Crystal record: Ba2Ti2N3F3 (Cm)

The starting structure is that of BaTiO3 (R3m), with O replaced by equal parts of N and F in one ordered arrangement.

Structure relaxed by PBE in the program Quantum ESPRESSO. Relaxed separately: the machine-learned potential PET-MAD-S 1.6.

Computing times, on virtual CPUs of a shared server
Method | k-points | One run
PBE (Quantum ESPRESSO) | 8×8×4 | 2 min on 8 CPUs
PET-MAD-S 1.6 | n/a | under 1 s on 1 CPU
One run is the wall time to compute the 10-atom cell from scratch, at fixed geometry with those k-points, plus any analysis of its bands, orbitals and charges, which differs between methods.

The density of states is a broadened average over interpolated bands, and can be 20% or more from the value at the Fermi level itself. The k-mesh alone can make changes of about 3% in the density of states, so its trend here is hardly resolved.

Method | Formation energy (eV/atom) | Volume per atom (Å³) | Bulk modulus (GPa) | Density of states at E_F (states/eV per atom)
PBE | −2.116 | 15.12 | n/a | 0.26
PET-MAD-S 1.6 | −2.437 | 14.46 | 79 | n/a

It has no band gap in PBE, and the states at the Fermi level are mainly Ti d and N p.

At 0 K, PET-MAD-S 1.6 finds no imaginary vibration in a supercell of 40 atoms.

The crystal is monoclinic (Cm). Its primitive cell in POSCAR format:
Ba2Ti2N3F3
1.0
0.0209 -2.9016 -2.9063
0.0209 -2.9016 2.9063
-8.967 0.0021 0
N F Ti Ba
3 3 2 2
Direct
0.0231 0.5154 0.2511
0.5154 0.0231 0.2511
0.501 0.501 0.5166
0.0049 0.5063 0.7437
0.5063 0.0049 0.7437
0.5067 0.5067 0.952
0.489 0.489 0.282
0.5048 0.5048 0.7125
0.0043 0.0043 0.0481
0.0024 0.0024 0.4704